Computed properties of GaAl5N4As2 (P3m1)

The starting structure is that of AlN (P6_3mc), with 1/3 of the N replaced by As and 1/6 of the Al replaced by Ga in one ordered arrangement.

How was it computed?
VASP relaxed the cell in PBE, with PBE PAW potentials (N, Al, Ga_d, As), a 520 eV cutoff, Gaussian smearing of 0.1 eV. A copy was also relaxed with the machine-learned potential PET-OMAD-S.

Computing times, on virtual CPUs of a shared server
Method | k-points | One run
PBE (VASP) | 10×10×2 | 1.8 min on 1 CPU
r2SCAN (VASP) | 10×10×2 | 8.7 min on 1 CPU
PET-OMAD-S | n/a | under 1 s on 1 CPU
One run is the wall time to compute the 12-atom cell from scratch, at fixed geometry with those k-points, plus any analysis of its bands, orbitals and charges, which differs between methods.

The density of states is a broadened average over interpolated bands, and can be 20% or more from the value at the Fermi level itself.

What does the calculation predict?
Property | PBE | PET-OMAD-S
Formation energy (eV/atom) | −0.583 | −0.657
Volume per atom (Å³) | 14.37 | 13.96
Bulk modulus (GPa) | n/a | 122
Density of states within 0.4 eV of E_F (states/eV per atom) | 0.12 | n/a

It has no band gap in PBE.

What is known of its stability?
At 0 K, PET-OMAD-S finds no imaginary vibration in a supercell of 48 atoms.

Where are the atoms?
The crystal is trigonal (P3m1). Its primitive cell in extended XYZ format, in Å:
12
Lattice="-3.3992 0 0 1.6996 -2.9438 0 0 0 17.2274" pbc="T T T"
N 0 -1.963 12.41
N -1.7 -0.981 14.809
N 0 -1.963 6.284
N -1.7 -0.981 3.711
Al 0 -1.963 14.314
Al -1.7 -0.981 11.923
Al 0 -1.963 8.184
Al 0 -1.963 3.243
Al -1.7 -0.981 16.715
Ga -1.7 -0.981 5.714
As -1.7 -0.981 9.444
As 0 -1.963 0.746